Relaxed structures: IrCuAl2

In IrCuAl2, every Ir atom was replaced by Co or Ru. Each began in the structure of IrCuAl2, and the atoms and the lattice relaxed within its symmetry.

IrCuAl2 (Cmme), relaxed in MS0 (VASP):
{"group": "Cmme", "cell": {"a": 5.068, "b": 8.031, "c": 5.183}, "sites": [["Al", "4b", 0.25, 0, 0.5], ["Al", "4g", 0, 0.25, 0.1714], ["Cu", "4a", 0.25, 0, 0], ["Ir", "4g", 0, 0.25, 0.6804]]}

CoCuAl2 (Cmme), relaxed in MS0 (VASP):
{"group": "Cmme", "cell": {"a": 4.958, "b": 7.812, "c": 4.983}, "sites": [["Al", "4b", 0.25, 0, 0.5], ["Al", "4g", 0, 0.25, 0.1774], ["Co", "4g", 0, 0.25, 0.6759], ["Cu", "4a", 0.25, 0, 0]]}

RuCuAl2 (Cmme), relaxed in MS0 (VASP):
{"group": "Cmme", "cell": {"a": 5.064, "b": 8.125, "c": 5.107}, "sites": [["Al", "4b", 0.25, 0, 0.5], ["Al", "4g", 0, 0.25, 0.1806], ["Cu", "4a", 0.25, 0, 0], ["Ru", "4g", 0, 0.25, 0.6853]]}

RuCuAl2 (Cmme), relaxed in LDA (SIESTA):
{"group": "Cmme", "cell": {"a": 5.02, "b": 8.061, "c": 5.069}, "sites": [["Al", "4b", 0.25, 0, 0.5], ["Al", "4g", 0, 0.25, 0.1831], ["Cu", "4a", 0.25, 0, 0], ["Ru", "4g", 0, 0.25, 0.6871]]}

CoCuAl2 (Cmme), held on the lattice of IrCuAl2, relaxed in r2SCAN (our DFT code):
{"group": "Cmme", "cell": {"a": 5.072, "b": 8.055, "c": 5.203}, "sites": [["Al", "4b", 0.25, 0, 0.5], ["Al", "4g", 0, 0.25, 0.1796], ["Co", "4g", 0, 0.25, 0.6734], ["Cu", "4a", 0.25, 0, 0]]}

CoCuAl2 (Cmme), held on the lattice of IrCuAl2, relaxed in PBEsol (our DFT code):
{"group": "Cmme", "cell": {"a": 5.066, "b": 8.042, "c": 5.198}, "sites": [["Al", "4b", 0.25, 0, 0.5], ["Al", "4g", 0, 0.25, 0.1785], ["Co", "4g", 0, 0.25, 0.6738], ["Cu", "4a", 0.25, 0, 0]]}

CoCuAl2 (Cmme), held on the lattice of IrCuAl2, relaxed in MS0 (VASP):
{"group": "Cmme", "cell": {"a": 5.068, "b": 8.031, "c": 5.183}, "sites": [["Al", "4b", 0.25, 0, 0.5], ["Al", "4g", 0, 0.25, 0.1761], ["Co", "4g", 0, 0.25, 0.6732], ["Cu", "4a", 0.25, 0, 0]]}

CoCuAl2 (Cmme), held on the lattice of IrCuAl2, relaxed in LDA (SIESTA):
{"group": "Cmme", "cell": {"a": 5.026, "b": 7.984, "c": 5.158}, "sites": [["Al", "4b", 0.25, 0, 0.5], ["Al", "4g", 0, 0.25, 0.1791], ["Co", "4g", 0, 0.25, 0.6749], ["Cu", "4a", 0.25, 0, 0]]}
